Relaxed structures: VCo7

In VCo7, one V atom in 4 was replaced by Mn or Ta. All runs used one cell of 32 atoms, in which the atoms and the lattice relaxed.

VCo7 (Fm-3m), spin-polarized, relaxed in r2SCAN (doubtful):
{"group": "Fm-3m", "cell": {"a": 7.062}, "sites": [["Co", "4b", 0, 0, 0.5], ["Co", "24d", 0, 0.25, 0.25], ["V", "4a", 0, 0, 0]]}

VCo7 (Fm-3m), spin-polarized, relaxed in PBEsol (doubtful):
{"group": "Fm-3m", "cell": {"a": 6.952}, "sites": [["Co", "4b", 0, 0, 0.5], ["Co", "24d", 0, 0.25, 0.25], ["V", "4a", 0, 0, 0]]}

VCo7 (Fm-3m), spin-polarized, relaxed in r2SCAN+rVV10 (doubtful):
{"group": "Fm-3m", "cell": {"a": 7.032}, "sites": [["Co", "4b", 0, 0, 0.5], ["Co", "24d", 0, 0.25, 0.25], ["V", "4a", 0, 0, 0]]}

Mn substituting for V in VCo7 (Fm-3m), 1 in 4, spin-polarized, relaxed in r2SCAN (doubtful):
{"group": "Pm-3m", "cell": {"a": 7.079}, "sites": [["Co", "1b", 0.5, 0.5, 0.5], ["Co", "3d", 0, 0, 0.5], ["Co", "12i", 0, 0.2522, 0.2522], ["Co", "12j", 0.251, 0.251, 0.5], ["Mn", "1a", 0, 0, 0], ["V", "3c", 0, 0.5, 0.5]]}

Mn substituting for V in VCo7 (Fm-3m), 1 in 4, spin-polarized, relaxed in PBEsol (doubtful):
{"group": "Pm-3m", "cell": {"a": 6.95}, "sites": [["Co", "1b", 0.5, 0.5, 0.5], ["Co", "3d", 0, 0, 0.5], ["Co", "12i", 0, 0.2499, 0.2499], ["Co", "12j", 0.2503, 0.2503, 0.5], ["Mn", "1a", 0, 0, 0], ["V", "3c", 0, 0.5, 0.5]]}

Mn substituting for V in VCo7 (Fm-3m), 1 in 4, spin-polarized, relaxed in r2SCAN+rVV10 (doubtful):
{"group": "Pm-3m", "cell": {"a": 7.053}, "sites": [["Co", "1b", 0.5, 0.5, 0.5], ["Co", "3d", 0, 0, 0.5], ["Co", "12i", 0, 0.2522, 0.2522], ["Co", "12j", 0.251, 0.251, 0.5], ["Mn", "1a", 0, 0, 0], ["V", "3c", 0, 0.5, 0.5]]}

Ta substituting for V in VCo7 (Fm-3m), 1 in 4, spin-polarized, relaxed in r2SCAN (doubtful):
{"group": "Pm-3m", "cell": {"a": 7.081}, "sites": [["Co", "1b", 0.5, 0.5, 0.5], ["Co", "3d", 0, 0, 0.5], ["Co", "12i", 0, 0.2548, 0.2548], ["Co", "12j", 0.2505, 0.2505, 0.5], ["Ta", "1a", 0, 0, 0], ["V", "3c", 0, 0.5, 0.5]]}

Ta substituting for V in VCo7 (Fm-3m), 1 in 4, spin-polarized, relaxed in PBEsol (doubtful):
{"group": "Pm-3m", "cell": {"a": 6.986}, "sites": [["Co", "1b", 0.5, 0.5, 0.5], ["Co", "3d", 0, 0, 0.5], ["Co", "12i", 0, 0.2556, 0.2556], ["Co", "12j", 0.2508, 0.2508, 0.5], ["Ta", "1a", 0, 0, 0], ["V", "3c", 0, 0.5, 0.5]]}

Ta substituting for V in VCo7 (Fm-3m), 1 in 4, spin-polarized, relaxed in r2SCAN+rVV10 (doubtful):
{"group": "Pm-3m", "cell": {"a": 7.053}, "sites": [["Co", "1b", 0.5, 0.5, 0.5], ["Co", "3d", 0, 0, 0.5], ["Co", "12i", 0, 0.255, 0.255], ["Co", "12j", 0.2506, 0.2506, 0.5], ["Ta", "1a", 0, 0, 0], ["V", "3c", 0, 0.5, 0.5]]}
